Computed properties of HfZr2MoSi4 (Pmmm)

This crystal was derived from TiZr2TaSi4 (Pmm2; itself made from TiSi by substitution) by replacing Ti by Hf, then replacing Ta by Mo.

GPAW relaxed the cell in PBEsol, with GPAW's PBE PAW data sets, plane waves to 550 eV, Gaussian smearing of 0.1 eV. That geometry also served for r2SCAN (VASP). A copy was also relaxed with the machine-learned potential PET-OMAD-S.

Computing times, on virtual CPUs of a shared server
Method | k-points | One run
PBEsol (GPAW) | 10×5×8 | 3.5 min on 8 CPUs
r2SCAN (VASP) | 10×5×8 | not given
PET-OMAD-S | n/a | under 1 s on 1 CPU
One run is the wall time to compute the 8-atom cell from scratch, at fixed geometry with those k-points, plus any analysis of its bands, orbitals and charges, which differs between methods.

A machine-learned potential finds that this structure, once disturbed, distorts and gains at least 319 meV per atom. The density of states is a broadened average over interpolated bands, and can be 20% or more from the value at the Fermi level itself.

Formation energy (eV/atom): PBEsol gives −0.464, PET-OMAD-S gives −0.468
Volume per atom (Å³): PBEsol gives 16.48, PET-OMAD-S gives 16.47
Density of states at E_F (states/eV per atom): PBEsol gives 0.59, r2SCAN gives 0.49

It has no band gap in PBEsol, and the states at the Fermi level are mainly Mo d and Zr d.

At 0 K, PET-OMAD-S finds it unstable against strain.

The crystal is orthorhombic (Pmmm). Its primitive cell in fractional coordinates:
a, b, c = 3.736, 7.614, 4.635 Å; α, β, γ = 90°, 90°, 90°
Si 0 0.7447 0.5508
Si 0 0.2553 0.5508
Si 0.5 0.2601 0.0508
Si 0.5 0.7399 0.0508
Hf 0.5 0.5 0.5508
Zr 0.5 0 0.5508
Zr 0 0 0.0508
Mo 0 0.5 0.0508